Relaxed structures: KO3Br

Hydrostatic pressure was applied to KO3Br. The atoms and the lattice relaxed at each pressure.

KO3Br (R3m), relaxed in LDA (CP2K):
{"group": "R3m", "cell": {"a": 5.783, "c": 7.854}, "sites": [["Br", "3a", 0, 0, 0.4906], ["K", "3a", 0, 0, 0.9785], ["O", "9b", 0.1802, 0.3604, 0.2486]]}

KO3Br (R3m), at 1.5 GPa, relaxed in r2SCAN (VASP) (doubtful):
{"group": "R3m", "cell": {"a": 5.892, "c": 7.925}, "sites": [["Br", "3a", 0, 0, 0.4932], ["K", "3a", 0, 0, 0.9757], ["O", "9b", 0.1847, 0.3693, 0.2487]]}

KO3Br (R3m), at 1.5 GPa, relaxed in PBEsol (VASP):
{"group": "R3m", "cell": {"a": 5.856, "c": 7.895}, "sites": [["Br", "3a", 0, 0, 0.4923], ["K", "3a", 0, 0, 0.9767], ["O", "9b", 0.1828, 0.3656, 0.2487]]}

KO3Br (R3m), at 1.5 GPa, relaxed in LDA (CP2K):
{"group": "R3m", "cell": {"a": 5.729, "c": 7.676}, "sites": [["Br", "3a", 0, 0, 0.4899], ["K", "3a", 0, 0, 0.9728], ["O", "9b", 0.179, 0.3581, 0.2508]]}

KO3Br (R3m), at 3 GPa, relaxed in r2SCAN (VASP) (doubtful):
{"group": "R3m", "cell": {"a": 5.835, "c": 7.747}, "sites": [["Br", "3a", 0, 0, 0.4923], ["K", "3a", 0, 0, 0.9709], ["O", "9b", 0.1836, 0.3671, 0.2506]]}

KO3Br (R3m), at 3 GPa, relaxed in PBEsol (VASP):
{"group": "R3m", "cell": {"a": 5.797, "c": 7.707}, "sites": [["Br", "3a", 0, 0, 0.4914], ["K", "3a", 0, 0, 0.9712], ["O", "9b", 0.1817, 0.3633, 0.2508]]}

KO3Br (R3m), at 3 GPa, relaxed in LDA (CP2K):
{"group": "R3m", "cell": {"a": 5.685, "c": 7.545}, "sites": [["Br", "3a", 0, 0, 0.4892], ["K", "3a", 0, 0, 0.969], ["O", "9b", 0.1781, 0.3563, 0.2523]]}

KO3Br (R3m), at 4.5 GPa, relaxed in r2SCAN (VASP):
{"group": "R3m", "cell": {"a": 5.788, "c": 7.627}, "sites": [["Br", "3a", 0, 0, 0.4917], ["K", "3a", 0, 0, 0.9679], ["O", "9b", 0.1826, 0.3653, 0.2518]]}

KO3Br (R3m), at 4.5 GPa, relaxed in PBEsol (VASP):
{"group": "R3m", "cell": {"a": 5.747, "c": 7.575}, "sites": [["Br", "3a", 0, 0, 0.4905], ["K", "3a", 0, 0, 0.9676], ["O", "9b", 0.1806, 0.3613, 0.2523]]}

KO3Br (R3m), at 4.5 GPa, relaxed in LDA (CP2K):
{"group": "R3m", "cell": {"a": 5.645, "c": 7.445}, "sites": [["Br", "3a", 0, 0, 0.4885], ["K", "3a", 0, 0, 0.9661], ["O", "9b", 0.1773, 0.3545, 0.2535]]}
